Relaxed structures: YNi4P2

Films of YNi4P2 with (001) faces were cut to different thicknesses. Each has the bulk's composition, and bare surfaces. The in-plane lattice was held at the bulk's, and all atoms relaxed.

YNi4P2 (P42/mnm), relaxed in r2SCAN (VASP):
{"group": "P4_2/mnm", "cell": {"a": 7.065, "c": 3.567}, "sites": [["Ni", "8i", 0.084, 0.3367, 0.5], ["P", "4f", 0.2209, 0.7791, 0.5], ["Y", "2a", 0, 0, 0]]}

YNi4P2 (P42/mnm), relaxed in PBEsol (VASP):
{"group": "P4_2/mnm", "cell": {"a": 7.008, "c": 3.564}, "sites": [["Ni", "8i", 0.0851, 0.3377, 0.5], ["P", "4f", 0.2205, 0.7795, 0.5], ["Y", "2a", 0, 0, 0]]}

The (001) surface of YNi4P2 (P42/mnm), 3.6 Å film, relaxed in r2SCAN (VASP):
14
Lattice="7.066 0 0 0 7.066 0 0 0 14.782" pbc="T T F"
Y 0 0 6.417
P 2.071 2.071 6.393
P 4.996 4.996 6.393
Ni 4.054 1.323 6.767
Ni 5.743 3.012 6.767
Ni 1.323 4.054 6.767
Ni 3.012 5.743 6.767
Ni 2.21 0.521 8.015
Ni 0.521 2.21 8.015
Ni 6.545 4.856 8.015
Ni 4.856 6.545 8.015
P 5.604 1.463 8.389
Y 3.533 3.533 8.365
P 1.463 5.604 8.389

The (001) surface of YNi4P2 (P42/mnm), 3.6 Å film, relaxed in PBEsol (VASP):
14
Lattice="7.0082 0 0 0 7.0082 0 0 0 14.782" pbc="T T F"
Y 0 0 6.443
P 2.047 2.047 6.397
P 4.961 4.961 6.397
Ni 4.034 1.289 6.735
Ni 5.719 2.974 6.735
Ni 1.289 4.034 6.735
Ni 2.974 5.719 6.735
Ni 2.215 0.53 8.047
Ni 0.53 2.215 8.047
Ni 6.478 4.793 8.047
Ni 4.793 6.478 8.047
Y 3.504 3.504 8.339
P 5.551 1.457 8.385
P 1.457 5.551 8.385

The (001) surface of YNi4P2 (P42/mnm), 5.3 Å film, relaxed in r2SCAN (VASP):
21
Lattice="7.066 0 0 0 7.066 0 0 0 16.5639" pbc="T T F"
Y 0 0 6.382
P 1.964 1.964 6.438
P 5.102 5.102 6.438
Ni 4.043 1.174 6.73
Ni 5.892 3.023 6.73
Ni 1.174 4.043 6.73
Ni 3.023 5.892 6.73
Ni 2.27 0.568 8.282
P 5.557 1.509 8.282
Ni 0.568 2.27 8.282
Y 3.533 3.533 8.282
Ni 6.498 4.796 8.282
P 1.509 5.557 8.282
Ni 4.796 6.498 8.282
Ni 4.043 1.174 9.834
Ni 5.892 3.023 9.834
Ni 1.174 4.043 9.834
Ni 3.023 5.892 9.834
P 1.964 1.964 10.126
P 5.102 5.102 10.126
Y 0 0 10.182

The (001) surface of YNi4P2 (P42/mnm), 5.3 Å film, relaxed in PBEsol (VASP):
21
Lattice="7.0082 0 0 0 7.0082 0 0 0 16.5639" pbc="T T F"
Y 0 0 6.398
P 1.951 1.951 6.442
P 5.057 5.057 6.442
Ni 4.028 1.156 6.703
Ni 5.852 2.98 6.703
Ni 1.156 4.028 6.703
Ni 2.98 5.852 6.703
Ni 2.276 0.581 8.282
P 5.517 1.491 8.282
Ni 0.581 2.276 8.282
Y 3.504 3.504 8.282
Ni 6.427 4.732 8.282
P 1.491 5.517 8.282
Ni 4.732 6.427 8.282
Ni 4.028 1.156 9.861
Ni 5.852 2.98 9.861
Ni 1.156 4.028 9.861
Ni 2.98 5.852 9.861
P 1.951 1.951 10.122
P 5.057 5.057 10.122
Y 0 0 10.165

The (001) surface of YNi4P2 (P42/mnm), 7.1 Å film, relaxed in r2SCAN (VASP):
28
Lattice="7.066 0 0 0 7.066 0 0 0 18.3459" pbc="T T F"
Y 0 0 6.383
P 1.947 1.947 6.46
P 5.119 5.119 6.46
Ni 4.06 1.171 6.699
Ni 5.895 3.006 6.699
Ni 1.171 4.06 6.699
Ni 3.006 5.895 6.699
Y 3.533 3.533 8.175
Ni 2.32 0.581 8.33
P 5.542 1.524 8.261
Ni 0.581 2.32 8.33
Ni 6.485 4.746 8.33
P 1.524 5.542 8.261
Ni 4.746 6.485 8.33
Ni 4.114 1.213 10.016
Ni 5.853 2.952 10.016
Ni 1.213 4.114 10.016
Ni 2.952 5.853 10.016
P 2.009 2.009 10.085
P 5.057 5.057 10.085
Y 0 0 10.171
Ni 2.362 0.527 11.647
Ni 0.527 2.362 11.647
Ni 6.539 4.704 11.647
Ni 4.704 6.539 11.647
P 5.48 1.586 11.886
P 1.586 5.48 11.886
Y 3.533 3.533 11.963

The (001) surface of YNi4P2 (P42/mnm), 7.1 Å film, relaxed in PBEsol (VASP):
28
Lattice="7.0082 0 0 0 7.0082 0 0 0 18.3459" pbc="T T F"
Y 0 0 6.404
P 1.935 1.935 6.461
P 5.073 5.073 6.461
Ni 4.039 1.154 6.677
Ni 5.854 2.969 6.677
Ni 1.154 4.039 6.677
Ni 2.969 5.854 6.677
Y 3.504 3.504 8.191
Ni 2.319 0.588 8.326
P 5.498 1.51 8.264
Ni 0.588 2.319 8.326
Ni 6.42 4.689 8.326
P 1.51 5.498 8.264
Ni 4.689 6.42 8.326
Ni 4.092 1.185 10.02
Ni 5.823 2.916 10.02
Ni 1.185 4.092 10.02
Ni 2.916 5.823 10.02
P 1.994 1.994 10.082
P 5.014 5.014 10.082
Y 0 0 10.155
Ni 2.35 0.535 11.669
Ni 0.535 2.35 11.669
Ni 6.473 4.658 11.669
Ni 4.658 6.473 11.669
P 5.439 1.569 11.885
Y 3.504 3.504 11.942
P 1.569 5.439 11.885

The (001) surface of YNi4P2 (P42/mnm), 8.9 Å film, relaxed in r2SCAN (VASP):
35
Lattice="7.066 0 0 0 7.066 0 0 0 20.1278" pbc="T T F"
Y 0 0 6.388
P 1.954 1.954 6.472
P 5.112 5.112 6.472
Ni 4.06 1.174 6.7
Ni 5.892 3.006 6.7
Ni 1.174 4.06 6.7
Ni 3.006 5.892 6.7
Y 3.533 3.533 8.217
Ni 2.327 0.581 8.315
P 5.534 1.532 8.265
Ni 0.581 2.327 8.315
Ni 6.485 4.739 8.315
P 1.532 5.534 8.265
Ni 4.739 6.485 8.315
Y 0 0 10.064
Ni 4.13 1.157 10.064
P 1.976 1.976 10.064
Ni 5.909 2.937 10.064
Ni 1.157 4.13 10.064
P 5.09 5.09 10.064
Ni 2.937 5.909 10.064
Ni 2.327 0.581 11.813
Ni 0.581 2.327 11.813
Ni 6.485 4.739 11.813
Ni 4.739 6.485 11.813
P 5.534 1.532 11.862
Y 3.533 3.533 11.911
P 1.532 5.534 11.862
Ni 4.06 1.174 13.428
Ni 5.892 3.006 13.428
Ni 1.174 4.06 13.428
Ni 3.006 5.892 13.428
Y 0 0 13.74
P 1.954 1.954 13.656
P 5.112 5.112 13.656

The (001) surface of YNi4P2 (P42/mnm), 8.9 Å film, relaxed in PBEsol (VASP):
35
Lattice="7.0082 0 0 0 7.0082 0 0 0 20.1278" pbc="T T F"
Y 0 0 6.41
P 1.943 1.943 6.471
P 5.066 5.066 6.471
Ni 4.041 1.158 6.678
Ni 5.85 2.968 6.678
Ni 1.158 4.041 6.678
Ni 2.968 5.85 6.678
Y 3.504 3.504 8.225
Ni 2.323 0.587 8.312
P 5.491 1.517 8.271
Ni 0.587 2.323 8.312
Ni 6.422 4.685 8.312
P 1.517 5.491 8.271
Ni 4.685 6.422 8.312
Y 0 0 10.064
Ni 4.101 1.141 10.064
P 1.963 1.963 10.064
Ni 5.867 2.907 10.064
Ni 1.141 4.101 10.064
P 5.046 5.046 10.064
Ni 2.907 5.867 10.064
Ni 2.323 0.587 11.816
Ni 0.587 2.323 11.816
Ni 6.422 4.685 11.816
Ni 4.685 6.422 11.816
P 5.491 1.517 11.857
Y 3.504 3.504 11.903
P 1.517 5.491 11.857
Ni 4.041 1.158 13.449
Ni 5.85 2.968 13.449
Ni 1.158 4.041 13.449
Ni 2.968 5.85 13.449
Y 0 0 13.718
P 1.943 1.943 13.656
P 5.066 5.066 13.656
